Relaxed structures: AlPO4

Biaxial strain was applied to AlPO4 in the (001) plane. Positive strain is tensile. The atoms and the rest of the lattice relaxed, so that the only stress is the imposed one.

AlPO4 (P21), relaxed in HSE06 (our DFT code):
{"group": "P2_1", "cell": {"a": 5.082, "b": 8.45, "c": 5.14, "beta": 119.6}, "sites": [["Al", "2a", 0.0981, 0.5007, 0.3305], ["O", "2a", 0.041, 0.0298, 0.4252], ["O", "2a", 0.1544, 0.3003, 0.3156], ["O", "2a", 0.1671, 0.0697, 0.021], ["O", "2a", 0.4335, 0.6039, 0.4492], ["P", "2a", 0.2315, 0.1261, 0.3285]]}

AlPO4 (P21), relaxed in SOGGA (VASP):
{"group": "P2_1", "cell": {"a": 5.037, "b": 8.392, "c": 5.126, "beta": 119.37}, "sites": [["Al", "2a", 0.0832, 0.5006, 0.3293], ["O", "2a", 0.0567, 0.0218, 0.4218], ["O", "2a", 0.1516, 0.3002, 0.3106], ["O", "2a", 0.1918, 0.0701, 0.0206], ["O", "2a", 0.4147, 0.6116, 0.445], ["P", "2a", 0.2454, 0.1262, 0.3275]]}

AlPO4 (P21), relaxed in r2SCAN+D3(BJ)-ATM (our DFT code):
{"group": "P2_1", "cell": {"a": 4.903, "b": 8.193, "c": 5.056, "beta": 118.87}, "sites": [["Al", "2a", 0.0585, 0.5001, 0.327], ["O", "2a", 0.0839, 0.0111, 0.4183], ["O", "2a", 0.1486, 0.2996, 0.3019], ["O", "2a", 0.2293, 0.071, 0.0206], ["O", "2a", 0.3865, 0.6224, 0.4418], ["P", "2a", 0.2683, 0.1263, 0.3254]]}

AlPO4 (P21), relaxed in HISS (our DFT code):
{"group": "P2_1", "cell": {"a": 5.109, "b": 8.456, "c": 5.156, "beta": 119.63}, "sites": [["Al", "2a", 0.1053, 0.5007, 0.3321], ["O", "2a", 0.0395, 0.0339, 0.4325], ["O", "2a", 0.1483, 0.0698, 0.02], ["O", "2a", 0.1572, 0.3004, 0.3196], ["O", "2a", 0.4428, 0.5996, 0.4589], ["P", "2a", 0.2251, 0.1261, 0.3285]]}

AlPO4 (P21), -2.4% biaxial strain in the (001) plane, relaxed in HSE06 (our DFT code):
{"group": "P2_1", "cell": {"a": 4.96, "b": 8.247, "c": 5.129, "beta": 118.58}, "sites": [["Al", "2a", 0.0709, 0.5008, 0.3318], ["O", "2a", 0.0798, 0.0151, 0.4253], ["O", "2a", 0.1499, 0.2997, 0.3076], ["O", "2a", 0.198, 0.0718, 0.0151], ["O", "2a", 0.402, 0.6171, 0.4626], ["P", "2a", 0.2557, 0.126, 0.3215]]}

AlPO4 (P21), -2.4% biaxial strain in the (001) plane, relaxed in PBEsol (our DFT code):
{"group": "P2_1", "cell": {"a": 4.923, "b": 8.223, "c": 5.119, "beta": 118.62}, "sites": [["Al", "2a", 0.0603, 0.5008, 0.3265], ["O", "2a", 0.0859, 0.0111, 0.4237], ["O", "2a", 0.1474, 0.2997, 0.3021], ["O", "2a", 0.2213, 0.07, 0.0208], ["O", "2a", 0.3887, 0.6228, 0.4489], ["P", "2a", 0.2655, 0.1261, 0.3248]]}

AlPO4 (P21), -2.4% biaxial strain in the (001) plane, relaxed in r2SCAN (our DFT code):
{"group": "P2_1", "cell": {"a": 4.863, "b": 8.102, "c": 5.094, "beta": 118.35}, "sites": [["Al", "2a", 0.0487, 0.5006, 0.3249], ["O", "2a", 0.1012, 0.0074, 0.426], ["O", "2a", 0.1483, 0.2996, 0.2997], ["O", "2a", 0.2352, 0.0699, 0.0217], ["O", "2a", 0.3762, 0.6269, 0.4504], ["P", "2a", 0.2766, 0.1261, 0.3246]]}

AlPO4 (P21), -2.4% biaxial strain in the (001) plane, relaxed in SOGGA (VASP):
{"group": "P2_1", "cell": {"a": 4.918, "b": 8.194, "c": 5.109, "beta": 118.24}, "sites": [["Al", "2a", 0.0607, 0.5007, 0.333], ["O", "2a", 0.0883, 0.0086, 0.4181], ["O", "2a", 0.147, 0.2997, 0.3026], ["O", "2a", 0.2173, 0.0731, 0.0113], ["O", "2a", 0.3897, 0.6223, 0.4607], ["P", "2a", 0.2649, 0.126, 0.3181]]}

AlPO4 (P21), -2.4% biaxial strain in the (001) plane, relaxed in r2SCAN+D3(BJ)-ATM (our DFT code):
{"group": "P2_1", "cell": {"a": 4.786, "b": 7.993, "c": 5.033, "beta": 117.52}, "sites": [["Al", "2a", 0.0419, 0.5001, 0.3343], ["O", "2a", 0.1053, 0.0001, 0.408], ["O", "2a", 0.1439, 0.2994, 0.2927], ["O", "2a", 0.2484, 0.0751, 0.006], ["O", "2a", 0.3701, 0.6296, 0.4611], ["P", "2a", 0.2818, 0.1262, 0.3118]]}

AlPO4 (P21), -2.4% biaxial strain in the (001) plane, relaxed in HISS (our DFT code):
{"group": "P2_1", "cell": {"a": 4.981, "b": 8.234, "c": 5.147, "beta": 118.78}, "sites": [["Al", "2a", 0.0725, 0.501, 0.3287], ["O", "2a", 0.0842, 0.0185, 0.4371], ["O", "2a", 0.1537, 0.2999, 0.3116], ["O", "2a", 0.1883, 0.0697, 0.0206], ["O", "2a", 0.4039, 0.6155, 0.4645], ["P", "2a", 0.255, 0.1259, 0.3262]]}

AlPO4 (P21), -2.4% biaxial strain in the (001) plane, relaxed in LDA (CP2K):
{"group": "P2_1", "cell": {"a": 4.708, "b": 7.902, "c": 4.974, "beta": 116.96}, "sites": [["Al", "2a", 0.0356, 0.5, 0.3387], ["O", "2a", 0.111, 0.9938, 0.3984], ["O", "2a", 0.1395, 0.2992, 0.2873], ["O", "2a", 0.2614, 0.0775, 0.9972], ["O", "2a", 0.362, 0.6338, 0.4651], ["P", "2a", 0.2872, 0.1262, 0.305]]}

AlPO4 (P21), -1.2% biaxial strain in the (001) plane, relaxed in HSE06 (our DFT code):
{"group": "P2_1", "cell": {"a": 5.021, "b": 8.348, "c": 5.134, "beta": 119.07}, "sites": [["Al", "2a", 0.0836, 0.5007, 0.3318], ["O", "2a", 0.062, 0.0215, 0.4247], ["O", "2a", 0.1516, 0.3, 0.3114], ["O", "2a", 0.1832, 0.0712, 0.017], ["O", "2a", 0.4166, 0.611, 0.4571], ["P", "2a", 0.2443, 0.1261, 0.3242]]}

AlPO4 (P21), -1.2% biaxial strain in the (001) plane, relaxed in PBEsol (our DFT code):
{"group": "P2_1", "cell": {"a": 4.983, "b": 8.324, "c": 5.12, "beta": 119.06}, "sites": [["Al", "2a", 0.0728, 0.5007, 0.3275], ["O", "2a", 0.0688, 0.0169, 0.4219], ["O", "2a", 0.149, 0.2999, 0.3062], ["O", "2a", 0.2065, 0.0699, 0.0213], ["O", "2a", 0.4028, 0.6169, 0.445], ["P", "2a", 0.2544, 0.1261, 0.3265]]}

AlPO4 (P21), -1.2% biaxial strain in the (001) plane, relaxed in r2SCAN (our DFT code):
{"group": "P2_1", "cell": {"a": 4.922, "b": 8.201, "c": 5.097, "beta": 118.79}, "sites": [["Al", "2a", 0.0599, 0.5005, 0.326], ["O", "2a", 0.0873, 0.0122, 0.4255], ["O", "2a", 0.1497, 0.2997, 0.304], ["O", "2a", 0.2212, 0.0699, 0.0222], ["O", "2a", 0.3882, 0.622, 0.4473], ["P", "2a", 0.2668, 0.1262, 0.3265]]}

AlPO4 (P21), -1.2% biaxial strain in the (001) plane, relaxed in SOGGA (VASP):
{"group": "P2_1", "cell": {"a": 4.978, "b": 8.294, "c": 5.116, "beta": 118.77}, "sites": [["Al", "2a", 0.0721, 0.5007, 0.3322], ["O", "2a", 0.0726, 0.0146, 0.4187], ["O", "2a", 0.1488, 0.2999, 0.3065], ["O", "2a", 0.2039, 0.0722, 0.0144], ["O", "2a", 0.4024, 0.617, 0.4545], ["P", "2a", 0.2549, 0.1261, 0.3217]]}

AlPO4 (P21), -1.2% biaxial strain in the (001) plane, relaxed in r2SCAN+D3(BJ)-ATM (our DFT code):
{"group": "P2_1", "cell": {"a": 4.844, "b": 8.091, "c": 5.046, "beta": 118.21}, "sites": [["Al", "2a", 0.0493, 0.5001, 0.3303], ["O", "2a", 0.0963, 0.0053, 0.4142], ["O", "2a", 0.1462, 0.2994, 0.2976], ["O", "2a", 0.2395, 0.073, 0.0138], ["O", "2a", 0.3772, 0.6265, 0.4514], ["P", "2a", 0.2759, 0.1263, 0.3191]]}

AlPO4 (P21), -1.2% biaxial strain in the (001) plane, relaxed in HISS (our DFT code):
{"group": "P2_1", "cell": {"a": 5.042, "b": 8.335, "c": 5.152, "beta": 119.18}, "sites": [["Al", "2a", 0.0864, 0.5009, 0.3302], ["O", "2a", 0.0659, 0.0248, 0.4357], ["O", "2a", 0.1551, 0.3001, 0.3153], ["O", "2a", 0.1709, 0.0697, 0.0204], ["O", "2a", 0.4201, 0.6089, 0.4623], ["P", "2a", 0.2424, 0.126, 0.3274]]}

AlPO4 (P21), -1.2% biaxial strain in the (001) plane, relaxed in LDA (CP2K):
{"group": "P2_1", "cell": {"a": 4.765, "b": 7.999, "c": 4.995, "beta": 117.88}, "sites": [["Al", "2a", 0.041, 0.5002, 0.3308], ["O", "2a", 0.103, 0.9996, 0.4084], ["O", "2a", 0.1425, 0.2993, 0.2919], ["O", "2a", 0.2563, 0.0736, 0.0108], ["O", "2a", 0.3667, 0.6316, 0.4492], ["P", "2a", 0.2832, 0.1262, 0.3162]]}

AlPO4 (P21), +1.2% biaxial strain in the (001) plane, relaxed in HSE06 (our DFT code):
{"group": "P2_1", "cell": {"a": 5.142, "b": 8.551, "c": 5.143, "beta": 119.99}, "sites": [["Al", "2a", 0.333, 0.4995, 0.1159], ["O", "2a", 0.02, 0.93, 0.1455], ["O", "2a", 0.3209, 0.6994, 0.1573], ["O", "2a", 0.4219, 0.9616, 0.0164], ["O", "2a", 0.4467, 0.4053, 0.455], ["P", "2a", 0.3295, 0.8738, 0.2155]]}

AlPO4 (P21), +1.2% biaxial strain in the (001) plane, relaxed in PBEsol (our DFT code):
{"group": "P2_1", "cell": {"a": 5.104, "b": 8.526, "c": 5.123, "beta": 119.88}, "sites": [["Al", "2a", 0.1038, 0.5006, 0.3312], ["O", "2a", 0.0247, 0.0318, 0.4151], ["O", "2a", 0.1539, 0.3006, 0.3156], ["O", "2a", 0.17, 0.07, 0.0207], ["O", "2a", 0.4394, 0.6013, 0.4375], ["P", "2a", 0.2265, 0.1262, 0.3291]]}

AlPO4 (P21), +1.2% biaxial strain in the (001) plane, relaxed in r2SCAN (our DFT code):
{"group": "P2_1", "cell": {"a": 5.042, "b": 8.401, "c": 5.098, "beta": 119.59}, "sites": [["Al", "2a", 0.2421, 0.9996, 0.3281], ["O", "2a", 0.0211, 0.8904, 0.4389], ["O", "2a", 0.1588, 0.1998, 0.3122], ["O", "2a", 0.1669, 0.9305, 0.9763], ["O", "2a", 0.3705, 0.4754, 0.4221], ["P", "2a", 0.0866, 0.3738, 0.3303]]}

AlPO4 (P21), +1.2% biaxial strain in the (001) plane, relaxed in SOGGA (VASP):
{"group": "P2_1", "cell": {"a": 5.099, "b": 8.496, "c": 5.128, "beta": 119.76}, "sites": [["Al", "2a", 0.0995, 0.5005, 0.3315], ["O", "2a", 0.0338, 0.0296, 0.4182], ["O", "2a", 0.1541, 0.3006, 0.3154], ["O", "2a", 0.1723, 0.0703, 0.0198], ["O", "2a", 0.4341, 0.6034, 0.442], ["P", "2a", 0.2307, 0.1262, 0.3284]]}

AlPO4 (P21), +1.2% biaxial strain in the (001) plane, relaxed in r2SCAN+D3(BJ)-ATM (our DFT code):
{"group": "P2_1", "cell": {"a": 4.962, "b": 8.288, "c": 5.055, "beta": 119.27}, "sites": [["Al", "2a", 0.0709, 0.5001, 0.3294], ["O", "2a", 0.0673, 0.0163, 0.415], ["O", "2a", 0.1501, 0.2998, 0.3059], ["O", "2a", 0.2146, 0.0714, 0.0194], ["O", "2a", 0.4003, 0.6167, 0.4393], ["P", "2a", 0.2573, 0.1264, 0.3259]]}

AlPO4 (P21), +1.2% biaxial strain in the (001) plane, relaxed in HISS (our DFT code):
{"group": "P2_1", "cell": {"a": 5.16, "b": 8.538, "c": 5.162, "beta": 119.95}, "sites": [["Al", "2a", 0.2094, 0.0008, 0.8763], ["O", "2a", 0.011, 0.5902, 0.4655], ["O", "2a", 0.1058, 0.0692, 0.1267], ["O", "2a", 0.1641, 0.8008, 0.8398], ["O", "2a", 0.417, 0.5434, 0.9865], ["P", "2a", 0.1223, 0.626, 0.7917]]}

AlPO4 (P21), +1.2% biaxial strain in the (001) plane, relaxed in LDA (CP2K):
{"group": "P2_1", "cell": {"a": 4.881, "b": 8.193, "c": 5.006, "beta": 118.96}, "sites": [["Al", "2a", 0.0609, 0.5002, 0.3295], ["O", "2a", 0.0773, 0.0094, 0.4105], ["O", "2a", 0.1455, 0.2994, 0.3016], ["O", "2a", 0.2325, 0.0725, 0.017], ["O", "2a", 0.3876, 0.6226, 0.4372], ["P", "2a", 0.266, 0.1264, 0.3237]]}

AlPO4 (P21), +2.4% biaxial strain in the (001) plane, relaxed in HSE06 (our DFT code):
{"group": "P2_1", "cell": {"a": 5.145, "b": 8.652, "c": 5.15, "beta": 119.28}, "sites": [["Al", "2a", 0.189, 0.0005, 0.8495], ["O", "2a", 0.0513, 0.5762, 0.4994], ["O", "2a", 0.0877, 0.0715, 0.1025], ["O", "2a", 0.1677, 0.8011, 0.8368], ["O", "2a", 0.4452, 0.555, 0.032], ["P", "2a", 0.1449, 0.6261, 0.8166]]}

AlPO4 (P21), +2.4% biaxial strain in the (001) plane, relaxed in PBEsol (our DFT code):
{"group": "P2_1", "cell": {"a": 5.121, "b": 8.627, "c": 5.133, "beta": 119.51}, "sites": [["Al", "2a", 0.1224, 0.4995, 0.7929], ["O", "2a", 0.0007, 0.4565, 0.4187], ["O", "2a", 0.1478, 0.9323, 0.1216], ["O", "2a", 0.1595, 0.6989, 0.8369], ["O", "2a", 0.4614, 0.4083, 0.0321], ["P", "2a", 0.2106, 0.8738, 0.8757]]}

AlPO4 (P21), +2.4% biaxial strain in the (001) plane, relaxed in r2SCAN (our DFT code):
{"group": "P2_1", "cell": {"a": 5.098, "b": 8.5, "c": 5.102, "beta": 119.92}, "sites": [["Al", "2a", 0.3293, 0.0004, 0.2272], ["O", "2a", 0.0243, 0.569, 0.853], ["O", "2a", 0.3172, 0.8005, 0.161], ["O", "2a", 0.42, 0.5327, 0.3909], ["O", "2a", 0.4349, 0.1016, 0.9981], ["P", "2a", 0.3323, 0.6263, 0.103]]}

AlPO4 (P21), +2.4% biaxial strain in the (001) plane, relaxed in SOGGA (VASP):
{"group": "P2_1", "cell": {"a": 5.122, "b": 8.596, "c": 5.139, "beta": 119.62}, "sites": [["Al", "2a", 0.2159, 0.0006, 0.8758], ["O", "2a", 0.0191, 0.5903, 0.4652], ["O", "2a", 0.1318, 0.0733, 0.1424], ["O", "2a", 0.1655, 0.801, 0.8437], ["O", "2a", 0.4069, 0.5391, 0.0018], ["P", "2a", 0.1161, 0.6261, 0.7926]]}

AlPO4 (P21), +2.4% biaxial strain in the (001) plane, relaxed in r2SCAN+D3(BJ)-ATM (our DFT code):
{"group": "P2_1", "cell": {"a": 5.021, "b": 8.386, "c": 5.056, "beta": 119.63}, "sites": [["Al", "2a", 0.0849, 0.5, 0.3323], ["O", "2a", 0.0488, 0.0222, 0.4116], ["O", "2a", 0.1518, 0.3, 0.3107], ["O", "2a", 0.1973, 0.072, 0.0177], ["O", "2a", 0.4164, 0.61, 0.438], ["P", "2a", 0.2448, 0.1264, 0.3262]]}

AlPO4 (P21), +2.4% biaxial strain in the (001) plane, relaxed in HISS (our DFT code):
{"group": "P2_1", "cell": {"a": 5.168, "b": 8.639, "c": 5.172, "beta": 119.29}, "sites": [["Al", "2a", 0.1781, 0.0005, 0.8377], ["O", "2a", 0.0551, 0.5699, 0.5151], ["O", "2a", 0.061, 0.0713, 0.0756], ["O", "2a", 0.1687, 0.801, 0.8337], ["O", "2a", 0.4613, 0.5616, 0.0366], ["P", "2a", 0.1565, 0.6261, 0.8275]]}

AlPO4 (P21), +2.4% biaxial strain in the (001) plane, relaxed in LDA (CP2K):
{"group": "P2_1", "cell": {"a": 4.939, "b": 8.29, "c": 5.003, "beta": 119.45}, "sites": [["Al", "2a", 0.0737, 0.5003, 0.3307], ["O", "2a", 0.0582, 0.0154, 0.4068], ["O", "2a", 0.1472, 0.2998, 0.305], ["O", "2a", 0.219, 0.0722, 0.0176], ["O", "2a", 0.4019, 0.6164, 0.4313], ["P", "2a", 0.2548, 0.1264, 0.3254]]}

AlPO4 (P21), +2.4% biaxial strain in the (001) plane, other dimensions held, relaxed in HSE06 (our DFT code):
{"group": "P2_1", "cell": {"a": 5.17, "b": 8.652, "c": 5.173, "beta": 119.59}, "sites": [["Al", "2a", 0.1857, 0.0007, 0.8502], ["O", "2a", 0.0512, 0.5766, 0.4992], ["O", "2a", 0.0802, 0.0694, 0.0997], ["O", "2a", 0.1664, 0.8012, 0.8363], ["O", "2a", 0.4499, 0.5566, 0.029], ["P", "2a", 0.1474, 0.6261, 0.8164]]}

AlPO4 (P21), +2.4% biaxial strain in the (001) plane, other dimensions held, relaxed in PBEsol (our DFT code):
{"group": "P2_1", "cell": {"a": 5.15, "b": 8.627, "c": 5.155, "beta": 119.84}, "sites": [["Al", "2a", 0.2082, 0.0005, 0.8766], ["O", "2a", 0.0255, 0.5911, 0.4639], ["O", "2a", 0.1203, 0.0689, 0.142], ["O", "2a", 0.1633, 0.801, 0.8415], ["O", "2a", 0.4171, 0.5427, 0.9995], ["P", "2a", 0.1225, 0.6262, 0.7913]]}

AlPO4 (P21), +2.4% biaxial strain in the (001) plane, other dimensions held, relaxed in r2SCAN (our DFT code):
{"group": "P2_1", "cell": {"a": 5.102, "b": 8.5, "c": 5.121, "beta": 119.67}, "sites": [["Al", "2a", 0.1044, 0.5004, 0.3339], ["O", "2a", 0.0292, 0.0316, 0.4171], ["O", "2a", 0.1549, 0.3005, 0.3167], ["O", "2a", 0.1634, 0.0713, 0.0167], ["O", "2a", 0.4409, 0.6005, 0.4474], ["P", "2a", 0.2261, 0.1262, 0.3263]]}

AlPO4 (P21), +2.4% biaxial strain in the (001) plane, other dimensions held, relaxed in SOGGA (VASP):
{"group": "P2_1", "cell": {"a": 5.151, "b": 8.596, "c": 5.16, "beta": 119.89}, "sites": [["Al", "2a", 0.3344, 0.4993, 0.1219], ["O", "2a", 0.0175, 0.9296, 0.1417], ["O", "2a", 0.321, 0.6989, 0.1574], ["O", "2a", 0.4153, 0.9595, 0.0038], ["O", "2a", 0.4447, 0.4083, 0.4627], ["P", "2a", 0.3278, 0.8739, 0.2095]]}

AlPO4 (P21), +2.4% biaxial strain in the (001) plane, other dimensions held, relaxed in r2SCAN+D3(BJ)-ATM (our DFT code):
{"group": "P2_1", "cell": {"a": 5.021, "b": 8.386, "c": 5.078, "beta": 119.27}, "sites": [["Al", "2a", 0.0859, 0.5001, 0.3342], ["O", "2a", 0.0511, 0.0215, 0.4126], ["O", "2a", 0.1512, 0.3, 0.3106], ["O", "2a", 0.1911, 0.0729, 0.0138], ["O", "2a", 0.4184, 0.6097, 0.4474], ["P", "2a", 0.2432, 0.1263, 0.323]]}

AlPO4 (P21), +2.4% biaxial strain in the (001) plane, other dimensions held, relaxed in HISS (our DFT code):
{"group": "P2_1", "cell": {"a": 5.189, "b": 8.639, "c": 5.192, "beta": 119.55}, "sites": [["Al", "2a", 0.175, 0.0006, 0.8376], ["O", "2a", 0.0537, 0.0698, 0.0716], ["O", "2a", 0.055, 0.5699, 0.5159], ["O", "2a", 0.1678, 0.801, 0.8337], ["O", "2a", 0.4656, 0.5631, 0.0346], ["P", "2a", 0.159, 0.6261, 0.8282]]}

AlPO4 (P21), +2.4% biaxial strain in the (001) plane, other dimensions held, relaxed in LDA (CP2K):
{"group": "P2_1", "cell": {"a": 4.939, "b": 8.29, "c": 5.023, "beta": 118.89}, "sites": [["Al", "2a", 0.0767, 0.5004, 0.3353], ["O", "2a", 0.0577, 0.0147, 0.4043], ["O", "2a", 0.1459, 0.2998, 0.3043], ["O", "2a", 0.2096, 0.074, 0.0098], ["O", "2a", 0.4071, 0.6152, 0.4451], ["P", "2a", 0.2508, 0.1263, 0.319]]}
